Relaxed structures: TiRuAl2

In TiRuAl2, a fraction x of the Ru atoms was replaced by Fe. Every composition used one cell of 16 atoms with 4 of these sites, and the atoms and the lattice relaxed.

TiRuAl2 (F-43m), relaxed in AM05 (VASP):
{"group": "F-43m", "cell": {"a": 6.093}, "sites": [["Al", "4b", 0, 0, 0.5], ["Al", "4d", 0.25, 0.25, 0.75], ["Ru", "4c", 0.25, 0.25, 0.25], ["Ti", "4a", 0, 0, 0]]}

TiRuAl2 (F-43m), relaxed in vdW-DF2 (VASP):
{"group": "F-43m", "cell": {"a": 6.237}, "sites": [["Al", "4b", 0, 0, 0.5], ["Al", "4d", 0.25, 0.25, 0.75], ["Ru", "4c", 0.25, 0.25, 0.25], ["Ti", "4a", 0, 0, 0]]}

Ti4FeRu3Al8 (P-43m), relaxed in PBEsol (GPAW):
{"group": "P-43m", "cell": {"a": 6.07}, "sites": [["Al", "1b", 0.5, 0.5, 0.5], ["Al", "3d", 0, 0, 0.5], ["Al", "4e", 0.2471, 0.2471, 0.2471], ["Fe", "1a", 0, 0, 0], ["Ru", "3c", 0, 0.5, 0.5], ["Ti", "4e", 0.2466, 0.2466, 0.7534]]}

Ti4FeRu3Al8 (P-43m), relaxed in r2SCAN (VASP):
{"group": "P-43m", "cell": {"a": 6.083}, "sites": [["Al", "1b", 0.5, 0.5, 0.5], ["Al", "3d", 0, 0, 0.5], ["Al", "4e", 0.2474, 0.2474, 0.2474], ["Fe", "1a", 0, 0, 0], ["Ru", "3c", 0, 0.5, 0.5], ["Ti", "4e", 0.2461, 0.2461, 0.7539]]}

Ti4FeRu3Al8 (P-43m), relaxed in AM05 (VASP):
{"group": "P-43m", "cell": {"a": 6.061}, "sites": [["Al", "1b", 0.5, 0.5, 0.5], ["Al", "3d", 0, 0, 0.5], ["Al", "4e", 0.2471, 0.2471, 0.2471], ["Fe", "1a", 0, 0, 0], ["Ru", "3c", 0, 0.5, 0.5], ["Ti", "4e", 0.2466, 0.2466, 0.7534]]}

Ti4FeRu3Al8 (P-43m), relaxed in vdW-DF2 (VASP):
{"group": "P-43m", "cell": {"a": 6.2}, "sites": [["Al", "1b", 0.5, 0.5, 0.5], ["Al", "3d", 0, 0, 0.5], ["Al", "4e", 0.2466, 0.2466, 0.2466], ["Fe", "1a", 0, 0, 0], ["Ru", "3c", 0, 0.5, 0.5], ["Ti", "4e", 0.246, 0.246, 0.754]]}

Ti2FeRuAl4 (P-4m2), relaxed in HSE06 (VASP):
{"group": "P-4m2", "cell": {"a": 4.253, "c": 6.03}, "sites": [["Al", "1b", 0.5, 0.5, 0], ["Al", "1d", 0, 0, 0.5], ["Al", "2g", 0, 0.5, 0.7534], ["Fe", "1a", 0, 0, 0], ["Ru", "1c", 0.5, 0.5, 0.5], ["Ti", "2g", 0, 0.5, 0.2407]]}

Ti2FeRuAl4 (P-4m2), relaxed in PBEsol (GPAW):
{"group": "P-4m2", "cell": {"a": 4.261, "c": 6.056}, "sites": [["Al", "1b", 0.5, 0.5, 0], ["Al", "1d", 0, 0, 0.5], ["Al", "2g", 0, 0.5, 0.7555], ["Fe", "1a", 0, 0, 0], ["Ru", "1c", 0.5, 0.5, 0.5], ["Ti", "2g", 0, 0.5, 0.2432]]}

Ti2FeRuAl4 (P-4m2), relaxed in r2SCAN (VASP):
{"group": "P-4m2", "cell": {"a": 4.27, "c": 6.064}, "sites": [["Al", "1b", 0.5, 0.5, 0], ["Al", "1d", 0, 0, 0.5], ["Al", "2g", 0, 0.5, 0.7449], ["Fe", "1c", 0.5, 0.5, 0.5], ["Ru", "1a", 0, 0, 0], ["Ti", "2g", 0, 0.5, 0.2577]]}

Ti2FeRuAl4 (P-4m2), relaxed in AM05 (VASP):
{"group": "P-4m2", "cell": {"a": 4.255, "c": 6.046}, "sites": [["Al", "1b", 0.5, 0.5, 0], ["Al", "1d", 0, 0, 0.5], ["Al", "2g", 0, 0.5, 0.7556], ["Fe", "1a", 0, 0, 0], ["Ru", "1c", 0.5, 0.5, 0.5], ["Ti", "2g", 0, 0.5, 0.2432]]}

Ti2FeRuAl4 (P-4m2), relaxed in vdW-DF2 (VASP):
{"group": "P-4m2", "cell": {"a": 4.344, "c": 6.201}, "sites": [["Al", "1b", 0.5, 0.5, 0], ["Al", "1d", 0, 0, 0.5], ["Al", "2g", 0, 0.5, 0.7436], ["Fe", "1c", 0.5, 0.5, 0.5], ["Ru", "1a", 0, 0, 0], ["Ti", "2g", 0, 0.5, 0.2579]]}

Ti4Fe3RuAl8 (P-43m), relaxed in PBEsol (GPAW):
{"group": "P-43m", "cell": {"a": 6.001}, "sites": [["Al", "1a", 0, 0, 0], ["Al", "3c", 0, 0.5, 0.5], ["Al", "4e", 0.2474, 0.2474, 0.7526], ["Fe", "3d", 0, 0, 0.5], ["Ru", "1b", 0.5, 0.5, 0.5], ["Ti", "4e", 0.2466, 0.2466, 0.2466]]}

Ti4Fe3RuAl8 (P-43m), relaxed in r2SCAN (VASP):
{"group": "P-43m", "cell": {"a": 6.009}, "sites": [["Al", "1a", 0, 0, 0], ["Al", "3c", 0, 0.5, 0.5], ["Al", "4e", 0.2476, 0.2476, 0.7524], ["Fe", "3d", 0, 0, 0.5], ["Ru", "1b", 0.5, 0.5, 0.5], ["Ti", "4e", 0.2462, 0.2462, 0.2462]]}

Ti4Fe3RuAl8 (P-43m), relaxed in AM05 (VASP):
{"group": "P-43m", "cell": {"a": 5.992}, "sites": [["Al", "1a", 0, 0, 0], ["Al", "3c", 0, 0.5, 0.5], ["Al", "4e", 0.2474, 0.2474, 0.7526], ["Fe", "3d", 0, 0, 0.5], ["Ru", "1b", 0.5, 0.5, 0.5], ["Ti", "4e", 0.2466, 0.2466, 0.2466]]}

Ti4Fe3RuAl8 (P-43m), relaxed in vdW-DF2 (VASP):
{"group": "P-43m", "cell": {"a": 6.122}, "sites": [["Al", "1a", 0, 0, 0], ["Al", "3c", 0, 0.5, 0.5], ["Al", "4e", 0.2471, 0.2471, 0.7529], ["Fe", "3d", 0, 0, 0.5], ["Ru", "1b", 0.5, 0.5, 0.5], ["Ti", "4e", 0.2461, 0.2461, 0.2461]]}

TiFeAl2 (F-43m), relaxed in HSE06 (VASP):
{"group": "F-43m", "cell": {"a": 5.939}, "sites": [["Al", "4b", 0, 0, 0.5], ["Al", "4d", 0.25, 0.25, 0.75], ["Fe", "4c", 0.25, 0.25, 0.25], ["Ti", "4a", 0, 0, 0]]}

TiFeAl2 (F-43m), relaxed in PBEsol (GPAW):
{"group": "F-43m", "cell": {"a": 5.964}, "sites": [["Al", "4b", 0, 0, 0.5], ["Al", "4d", 0.25, 0.25, 0.75], ["Fe", "4c", 0.25, 0.25, 0.25], ["Ti", "4a", 0, 0, 0]]}

TiFeAl2 (F-43m), relaxed in r2SCAN (VASP):
{"group": "F-43m", "cell": {"a": 5.969}, "sites": [["Al", "4b", 0, 0, 0.5], ["Al", "4d", 0.25, 0.25, 0.75], ["Fe", "4c", 0.25, 0.25, 0.25], ["Ti", "4a", 0, 0, 0]]}

TiFeAl2 (F-43m), relaxed in AM05 (VASP):
{"group": "F-43m", "cell": {"a": 5.954}, "sites": [["Al", "4b", 0, 0, 0.5], ["Al", "4d", 0.25, 0.25, 0.75], ["Fe", "4c", 0.25, 0.25, 0.25], ["Ti", "4a", 0, 0, 0]]}

TiFeAl2 (F-43m), relaxed in vdW-DF2 (VASP):
{"group": "F-43m", "cell": {"a": 6.08}, "sites": [["Al", "4b", 0, 0, 0.5], ["Al", "4d", 0.25, 0.25, 0.75], ["Fe", "4c", 0.25, 0.25, 0.25], ["Ti", "4a", 0, 0, 0]]}
